Relaxed structures: TeI

One point defect at a time was put into TeI: Te vacancy (3-fold site); I-on-Te antisite (3-fold site); Te vacancy (5-fold site). The perfect cell has 24 atoms. Its lattice was held, and the atoms relaxed.

A neutral Te vacancy (3-fold site) in TeI (C2/m), 24-atom cell, relaxed in r2SCAN+D3(BJ):
23
Lattice="7.8491 6.3097 -0.0691 -7.8491 6.3097 0.0691 0.2092 -6.3097 9.4958" pbc="T T T"
I 5.702 6.413 0.41
I -2.147 8.309 0.479
I -1.374 4.206 2.458
Te 0.754 2.047 2.841
I 2.988 4.206 2.776
Te 0.754 6.366 2.841
Te -7.327 4.206 2.972
I -4.937 6.401 3.032
I 2.912 8.322 2.963
Te -1.364 0.025 3.152
Te -1.364 8.388 3.152
Te 1.499 -2.103 6.156
Te 1.502 2.162 6.192
Te 1.502 6.251 6.192
Te 7.323 2.084 6.333
Te -0.526 0.019 6.402
I 5.033 0.032 6.399
Te -0.493 4.206 6.405
I -2.816 2.072 6.468
I 5.098 4.206 6.489
I 2.236 -2.103 8.814
I 2.303 2.098 8.844
I -5.546 0.005 8.913

A neutral Te vacancy (3-fold site) in TeI (C2/m), 24-atom cell, relaxed in rVV10:
23
Lattice="7.7683 6.4029 -0.0702 -7.7683 6.4029 0.0702 0.206 -6.4029 9.5282" pbc="T T T"
I 5.614 6.496 0.287
I -2.155 8.444 0.357
I -1.362 4.269 2.405
Te 0.797 2.066 2.825
I 3.117 4.269 2.825
Te 0.797 6.471 2.825
Te -7.198 4.269 2.948
I -4.757 2.076 3.011
I -4.757 6.461 3.011
Te -1.368 0.032 3.092
Te -1.368 8.506 3.092
Te 1.494 -2.134 6.226
Te 1.493 2.189 6.228
Te 1.493 6.348 6.228
Te -0.57 0.008 6.447
I 4.842 0.021 6.445
Te 7.199 2.126 6.377
Te -0.536 4.269 6.413
I -2.927 2.114 6.515
I 4.93 4.269 6.643
I 2.241 -2.134 8.948
I -5.488 -0.012 9.024
I 2.281 2.146 8.954

A neutral I-on-Te antisite (3-fold site) in TeI (C2/m), 24-atom cell, relaxed in r2SCAN+D3(BJ):
24
Lattice="7.8491 6.3097 -0.0691 -7.8491 6.3097 0.0691 0.2092 -6.3097 9.4958" pbc="T T T"
I -2.336 4.206 0.157
I 5.786 6.322 0.534
I -2.063 8.401 0.603
I -1.575 4.206 2.932
Te 0.836 1.978 3.012
Te 0.836 6.434 3.012
I -4.76 2.076 3.093
Te -7.166 4.206 3.116
I 3.068 4.206 3.084
I -4.76 6.337 3.093
Te -1.268 0.016 3.259
Te -1.268 8.397 3.259
Te 1.514 2.095 6.219
Te 1.514 6.318 6.219
Te 1.548 -2.103 6.272
Te 7.399 2.069 6.436
Te -0.535 4.206 6.445
Te -0.45 0.034 6.505
I 5.078 -0.01 6.569
I -2.771 2.113 6.638
I 4.957 4.206 6.641
I 2.253 2.09 8.912
I 2.275 -2.103 8.959
I -5.597 0.013 8.981

A neutral I-on-Te antisite (3-fold site) in TeI (C2/m), 24-atom cell, relaxed in rVV10:
24
Lattice="7.7683 6.4029 -0.0702 -7.7683 6.4029 0.0702 0.206 -6.4029 9.5282" pbc="T T T"
I -2.29 4.269 0.165
I 5.689 6.408 0.402
I -2.079 8.533 0.472
Te 0.905 1.997 2.988
I -1.458 4.269 3.003
Te 0.905 6.54 2.988
I -4.571 2.12 3.074
Te -7.041 4.269 3.093
I 3.221 4.269 3.107
I -4.571 6.418 3.074
Te -1.269 0.028 3.187
Te -1.269 8.509 3.187
Te 1.522 -2.134 6.344
Te 1.494 2.131 6.288
Te 1.494 6.406 6.288
Te -0.518 0.028 6.533
Te 7.25 2.106 6.463
Te -0.586 4.269 6.482
I 4.853 -0.006 6.601
I -2.915 2.14 6.672
I 4.772 4.269 6.659
I 2.228 2.127 9.047
I 2.246 -2.134 9.103
I -5.541 0.008 9.117

A neutral Te vacancy (5-fold site) in TeI (C2/m), 24-atom cell, relaxed in r2SCAN+D3(BJ):
23
Lattice="7.8491 6.3097 -0.0691 -7.8491 6.3097 0.0691 0.2092 -6.3097 9.4958" pbc="T T T"
I -2.151 4.206 0.44
I 5.752 6.286 0.571
I -2.097 8.437 0.64
I -4.932 2.066 3.025
Te 0.594 2.146 3.017
I 2.926 4.206 2.97
I -4.932 6.347 3.025
Te 0.594 6.267 3.017
Te -7.221 4.206 3.145
Te -1.478 4.206 3.123
Te -1.383 0.004 3.35
Te -1.383 8.409 3.35
Te 1.674 1.959 6.192
Te 1.674 6.454 6.192
Te 1.597 -2.103 6.252
Te 7.386 1.984 6.428
Te -0.463 0.119 6.497
I -2.451 2.305 6.5
I -2.451 6.108 6.5
I 5.011 4.206 6.562
I 2.334 -2.103 8.913
I -5.627 -0.033 8.935
I 2.222 2.136 8.866

A neutral Te vacancy (5-fold site) in TeI (C2/m), 24-atom cell, relaxed in rVV10:
23
Lattice="7.7683 6.4029 -0.0702 -7.7683 6.4029 0.0702 0.206 -6.4029 9.5282" pbc="T T T"
I -2.171 4.269 0.361
I 5.676 6.363 0.383
I -2.093 8.577 0.453
Te 0.624 2.184 3.015
I 3.059 4.269 3.015
Te 0.624 6.354 3.015
I -4.741 2.106 3.063
Te -7.096 4.269 3.125
Te -1.482 4.269 3.12
I -4.741 6.432 3.063
Te -1.398 0.011 3.231
Te -1.398 8.526 3.231
Te 1.568 -2.134 6.34
Te 1.652 2.044 6.289
Te 1.652 6.493 6.289
Te -0.484 0.122 6.533
Te 7.285 2.012 6.463
I -2.556 2.372 6.548
I -2.556 6.165 6.548
I 4.832 4.269 6.605
I 2.222 2.159 9.025
I 2.301 -2.134 9.068
I -5.546 -0.025 9.096
